Relaxed structures: MgNi3F8

Sheets with different numbers of (0001) layers were taken from layered MgNi3F8, stacked as in the bulk. Each sheet stands free in vacuum, and its atoms and in-plane lattice relaxed.

MgNi3F8 (R-3m), spin-polarized, relaxed in rev-vdW-DF2 (VASP):
{"group": "R-3m", "cell": {"a": 6.184, "c": 12.581}, "sites": [["F", "6c", 0, 0, 0.2559], ["F", "18h", 0.0014, 0.5007, 0.7422], ["Mg", "3a", 0, 0, 0], ["Ni", "9e", 0, 0.5, 0]]}

A sheet of MgNi3F8 (R-3m), 1 layer, spin-polarized, relaxed in r2SCAN+rVV10 (VASP):
12
Lattice="6.0801 0 0 -3.0401 5.2656 0 0 0 14.9479" pbc="T T F"
F 0 1.74 6.508
F 3.04 1.755 6.491
F -1.533 4.395 6.508
F 1.533 4.395 6.508
Mg 0 0 7.474
Ni 3.04 0 7.474
Ni -1.52 2.633 7.474
Ni 1.52 2.633 7.474
F 1.507 0.87 8.44
F 4.573 0.87 8.44
F 3.04 3.525 8.44
F 0 3.51 8.457

A sheet of MgNi3F8 (R-3m), 1 layer, spin-polarized, relaxed in rev-vdW-DF2 (VASP):
12
Lattice="6.1391 0 0 -3.0695 5.3166 0 0 0 14.9479" pbc="T T F"
F 0 1.761 6.502
F 3.07 1.772 6.49
F -1.544 4.436 6.502
F 1.544 4.436 6.502
Mg 0 0 7.474
Ni 3.07 0 7.474
Ni -1.535 2.658 7.474
Ni 1.535 2.658 7.474
F 1.525 0.881 8.446
F 4.614 0.881 8.446
F 3.07 3.555 8.446
F 0 3.544 8.458

A sheet of MgNi3F8 (R-3m), 2 layers, spin-polarized, relaxed in r2SCAN+rVV10 (VASP):
24
Lattice="6.104 0 0 -3.052 5.2863 0 0 0 19.1418" pbc="T T F"
F 0 1.747 6.538
F 3.052 1.762 6.517
F -1.539 4.413 6.538
F 1.539 4.413 6.538
Mg 0 0 7.502
Ni 3.052 0.001 7.496
Ni 1.527 2.643 7.496
Ni 4.577 2.643 7.496
F 1.515 0.875 8.45
F 4.589 0.875 8.45
F 3.052 3.536 8.45
F 0 3.524 8.468
F 0 0 10.673
F -1.515 2.649 10.692
F 1.515 2.649 10.692
F 0 5.274 10.692
Ni 1.527 0.881 11.646
Ni 4.577 0.881 11.646
Mg 0 3.524 11.64
Ni 3.052 3.523 11.646
F 0 1.777 12.604
F 3.052 1.762 12.625
F -1.513 4.398 12.604
F 1.513 4.398 12.604

A sheet of MgNi3F8 (R-3m), 2 layers, spin-polarized, relaxed in rev-vdW-DF2 (VASP):
24
Lattice="6.1535 0 0 -3.0767 5.3291 0 0 0 19.1418" pbc="T T F"
F 3.077 1.776 6.439
F 0 1.766 6.455
F -1.547 4.446 6.455
F 1.547 4.446 6.455
Mg 0 0 7.427
Ni 3.077 0.001 7.422
Ni 1.539 2.664 7.422
Ni 4.614 2.664 7.422
F 1.53 0.884 8.385
F 4.623 0.884 8.385
F 0 3.553 8.403
F 3.077 3.562 8.385
F 0 0 10.739
F -1.53 2.669 10.756
F 1.53 2.669 10.756
F 0 5.32 10.756
Ni 1.539 0.889 11.72
Ni 4.614 0.889 11.72
Mg 0 3.553 11.715
Ni 3.077 3.552 11.72
F 0 1.787 12.687
F 3.077 1.776 12.703
F -1.529 4.436 12.687
F 1.529 4.436 12.687
